Relaxed structures: Mn2Co2Pd2GaAl

In Mn2Co2Pd2GaAl, every Mn atom was replaced by Ti or Re. Each began in the structure of Mn2Co2Pd2GaAl, and the atoms and the lattice relaxed within its symmetry.

Mn2Co2Pd2GaAl (P-4m2), spin-polarized, relaxed in PBEsol:
{"group": "P-4m2", "cell": {"a": 4.167, "c": 5.903}, "sites": [["Al", "1d", 0, 0, 0.5], ["Co", "2g", 0, 0.5, 0.2499], ["Ga", "1b", 0.5, 0.5, 0], ["Mn", "1a", 0, 0, 0], ["Mn", "1c", 0.5, 0.5, 0.5], ["Pd", "2g", 0, 0.5, 0.7481]]}

Mn2Co2Pd2GaAl (P-4m2), spin-polarized, relaxed in r2SCAN+rVV10:
{"group": "P-4m2", "cell": {"a": 4.191, "c": 5.955}, "sites": [["Al", "1d", 0, 0, 0.5], ["Co", "2g", 0, 0.5, 0.2498], ["Ga", "1b", 0.5, 0.5, 0], ["Mn", "1a", 0, 0, 0], ["Mn", "1c", 0.5, 0.5, 0.5], ["Pd", "2g", 0, 0.5, 0.7479]]}

Mn2Co2Pd2GaAl (P-4m2), spin-polarized, relaxed in HSE06:
{"group": "P-4m2", "cell": {"a": 4.276, "c": 6.085}, "sites": [["Al", "1d", 0, 0, 0.5], ["Co", "2g", 0, 0.5, 0.25], ["Ga", "1b", 0.5, 0.5, 0], ["Mn", "1a", 0, 0, 0], ["Mn", "1c", 0.5, 0.5, 0.5], ["Pd", "2g", 0, 0.5, 0.7473]]}

Mn2Co2Pd2GaAl (P-4m2), spin-polarized, relaxed in HSE03:
{"group": "P-4m2", "cell": {"a": 4.277, "c": 6.092}, "sites": [["Al", "1d", 0, 0, 0.5], ["Co", "2g", 0, 0.5, 0.25], ["Ga", "1b", 0.5, 0.5, 0], ["Mn", "1a", 0, 0, 0], ["Mn", "1c", 0.5, 0.5, 0.5], ["Pd", "2g", 0, 0.5, 0.7472]]}

Ti2Co2Pd2GaAl (P-4m2), spin-polarized, relaxed in PBEsol:
{"group": "P-4m2", "cell": {"a": 4.25, "c": 5.932}, "sites": [["Al", "1d", 0, 0, 0.5], ["Co", "2g", 0, 0.5, 0.251], ["Ga", "1b", 0.5, 0.5, 0], ["Pd", "2g", 0, 0.5, 0.7474], ["Ti", "1a", 0, 0, 0], ["Ti", "1c", 0.5, 0.5, 0.5]]}

Ti2Co2Pd2GaAl (P-4m2), spin-polarized, relaxed in HSE06:
{"group": "P-4m2", "cell": {"a": 4.297, "c": 6.074}, "sites": [["Al", "1d", 0, 0, 0.5], ["Co", "2g", 0, 0.5, 0.2505], ["Ga", "1b", 0.5, 0.5, 0], ["Pd", "2g", 0, 0.5, 0.7467], ["Ti", "1a", 0, 0, 0], ["Ti", "1c", 0.5, 0.5, 0.5]]}

Ti2Co2Pd2GaAl (P-4m2), spin-polarized, relaxed in HSE03:
{"group": "P-4m2", "cell": {"a": 4.299, "c": 6.081}, "sites": [["Al", "1d", 0, 0, 0.5], ["Co", "2g", 0, 0.5, 0.2505], ["Ga", "1b", 0.5, 0.5, 0], ["Pd", "2g", 0, 0.5, 0.7466], ["Ti", "1a", 0, 0, 0], ["Ti", "1c", 0.5, 0.5, 0.5]]}

Re2Co2Pd2GaAl (P-4m2), spin-polarized, relaxed in PBEsol:
{"group": "P-4m2", "cell": {"a": 3.767, "c": 7.448}, "sites": [["Al", "1d", 0, 0, 0.5], ["Co", "2g", 0, 0.5, 0.2501], ["Ga", "1b", 0.5, 0.5, 0], ["Pd", "2g", 0, 0.5, 0.7489], ["Re", "1a", 0, 0, 0], ["Re", "1c", 0.5, 0.5, 0.5]]}

Re2Co2Pd2GaAl (P-4m2), spin-polarized, relaxed in r2SCAN+rVV10:
{"group": "P-4m2", "cell": {"a": 3.842, "c": 7.307}, "sites": [["Al", "1d", 0, 0, 0.5], ["Co", "2g", 0, 0.5, 0.2512], ["Ga", "1b", 0.5, 0.5, 0], ["Pd", "2g", 0, 0.5, 0.7495], ["Re", "1a", 0, 0, 0], ["Re", "1c", 0.5, 0.5, 0.5]]}

Re2Co2Pd2GaAl (P-4m2), spin-polarized, relaxed in HSE06 (doubtful):
{"group": "P-4m2", "cell": {"a": 3.897, "c": 7.292}, "sites": [["Al", "1d", 0, 0, 0.5], ["Co", "2g", 0, 0.5, 0.2518], ["Ga", "1b", 0.5, 0.5, 0], ["Pd", "2g", 0, 0.5, 0.75], ["Re", "1a", 0, 0, 0], ["Re", "1c", 0.5, 0.5, 0.5]]}

Re2Co2Pd2GaAl (P-4m2), spin-polarized, relaxed in HSE03:
{"group": "P-4m2", "cell": {"a": 3.893, "c": 7.317}, "sites": [["Al", "1d", 0, 0, 0.5], ["Co", "2g", 0, 0.5, 0.2518], ["Ga", "1b", 0.5, 0.5, 0], ["Pd", "2g", 0, 0.5, 0.7496], ["Re", "1a", 0, 0, 0], ["Re", "1c", 0.5, 0.5, 0.5]]}

Ti2Co2Pd2GaAl (P-4m2), held on the lattice of Mn2Co2Pd2GaAl, spin-polarized, relaxed in r2SCAN:
{"group": "P-4m2", "cell": {"a": 4.205, "c": 5.982}, "sites": [["Al", "1d", 0, 0, 0.5], ["Co", "2g", 0, 0.5, 0.2505], ["Ga", "1b", 0.5, 0.5, 0], ["Pd", "2g", 0, 0.5, 0.747], ["Ti", "1a", 0, 0, 0], ["Ti", "1c", 0.5, 0.5, 0.5]]}

Ti2Co2Pd2GaAl (P-4m2), held on the lattice of Mn2Co2Pd2GaAl, spin-polarized, relaxed in PBEsol:
{"group": "P-4m2", "cell": {"a": 4.167, "c": 5.903}, "sites": [["Al", "1d", 0, 0, 0.5], ["Co", "2g", 0, 0.5, 0.2511], ["Ga", "1b", 0.5, 0.5, 0], ["Pd", "2g", 0, 0.5, 0.7475], ["Ti", "1a", 0, 0, 0], ["Ti", "1c", 0.5, 0.5, 0.5]]}

Ti2Co2Pd2GaAl (P-4m2), held on the lattice of Mn2Co2Pd2GaAl, spin-polarized, relaxed in HSE06:
{"group": "P-4m2", "cell": {"a": 4.276, "c": 6.085}, "sites": [["Al", "1d", 0, 0, 0.5], ["Co", "2g", 0, 0.5, 0.2506], ["Ga", "1b", 0.5, 0.5, 0], ["Pd", "2g", 0, 0.5, 0.7467], ["Ti", "1a", 0, 0, 0], ["Ti", "1c", 0.5, 0.5, 0.5]]}

Ti2Co2Pd2GaAl (P-4m2), held on the lattice of Mn2Co2Pd2GaAl, spin-polarized, relaxed in HSE03:
{"group": "P-4m2", "cell": {"a": 4.277, "c": 6.091}, "sites": [["Al", "1d", 0, 0, 0.5], ["Co", "2g", 0, 0.5, 0.2506], ["Ga", "1b", 0.5, 0.5, 0], ["Pd", "2g", 0, 0.5, 0.7467], ["Ti", "1a", 0, 0, 0], ["Ti", "1c", 0.5, 0.5, 0.5]]}
